Relaxed structures: Hf3ZrO8

Biaxial strain was applied to Hf3ZrO8 in the (100) plane. Positive strain is tensile. Indices refer to the conventional cell of the ordered crystal (Pmm2). On the tetragonal axes of the simpler crystal in which Zr and Hf aren't told apart, (100) is of the type {100}. The atoms and the rest of the lattice relaxed, so that the only stress is the imposed one.

Hf3ZrO8 (Pmm2), -1.6% biaxial strain in the (100) plane, relaxed in PBEsol (VASP):
{"group": "Pmm2", "cell": {"a": 3.607, "b": 7.007, "c": 5.06}, "sites": [["Hf", "1d", 0.5, 0.5, 0.5028], ["Hf", "2g", 0, 0.2509, 0.9982], ["O", "1a", 0, 0, 0.2082], ["O", "1a", 0, 0, 0.7093], ["O", "1b", 0, 0.5, 0.2102], ["O", "1b", 0, 0.5, 0.7058], ["O", "2h", 0.5, 0.2515, 0.2888], ["O", "2h", 0.5, 0.2527, 0.7946], ["Zr", "1c", 0.5, 0, 0.5004]]}

Hf3ZrO8 (Pmm2), -0.8% biaxial strain in the (100) plane, relaxed in PBEsol (VASP):
{"group": "Pmm2", "cell": {"a": 3.584, "b": 7.064, "c": 5.101}, "sites": [["Hf", "1d", 0.5, 0.5, 0.502], ["Hf", "2g", 0, 0.2509, 0.999], ["O", "1a", 0, 0, 0.2041], ["O", "1a", 0, 0, 0.7072], ["O", "1b", 0, 0.5, 0.2061], ["O", "1b", 0, 0.5, 0.7038], ["O", "2h", 0.5, 0.2516, 0.2928], ["O", "2h", 0.5, 0.2527, 0.7966], ["Zr", "1c", 0.5, 0, 0.4998]]}

Hf3ZrO8 (Pmm2), +0.8% biaxial strain in the (100) plane, relaxed in PBEsol (VASP):
{"group": "Pmm2", "cell": {"a": 3.539, "b": 7.178, "c": 5.183}, "sites": [["Hf", "1d", 0.5, 0.5, 0.5], ["Hf", "2g", 0, 0.251, 0.0011], ["O", "1a", 0, 0, 0.1968], ["O", "1a", 0, 0, 0.703], ["O", "1b", 0, 0.5, 0.1989], ["O", "1b", 0, 0.5, 0.6996], ["O", "2h", 0.5, 0.2516, 0.2999], ["O", "2h", 0.5, 0.2525, 0.8007], ["Zr", "1c", 0.5, 0, 0.4981]]}

Hf3ZrO8 (Pmm2), +1.6% biaxial strain in the (100) plane, relaxed in PBEsol (VASP):
{"group": "Pmm2", "cell": {"a": 3.517, "b": 7.235, "c": 5.224}, "sites": [["Hf", "1d", 0.5, 0.5, 0.4986], ["Hf", "2g", 0, 0.251, 0.0025], ["O", "1a", 0, 0, 0.1936], ["O", "1a", 0, 0, 0.7008], ["O", "1b", 0, 0.5, 0.1958], ["O", "1b", 0, 0.5, 0.6975], ["O", "2h", 0.5, 0.2516, 0.3029], ["O", "2h", 0.5, 0.2524, 0.8028], ["Zr", "1c", 0.5, 0, 0.4971]]}

Hf3ZrO8 (Pmm2), +1.6% biaxial strain in the (100) plane, other dimensions held, relaxed in PBEsol (VASP):
{"group": "Pmm2", "cell": {"a": 3.561, "b": 7.235, "c": 5.224}, "sites": [["Hf", "1d", 0.5, 0.5, 0.4998], ["Hf", "2g", 0, 0.251, 0.0015], ["O", "1a", 0, 0, 0.1925], ["O", "1a", 0, 0, 0.6984], ["O", "1b", 0, 0.5, 0.1947], ["O", "1b", 0, 0.5, 0.6953], ["O", "2h", 0.5, 0.2517, 0.3041], ["O", "2h", 0.5, 0.2526, 0.8052], ["Zr", "1c", 0.5, 0, 0.4977]]}
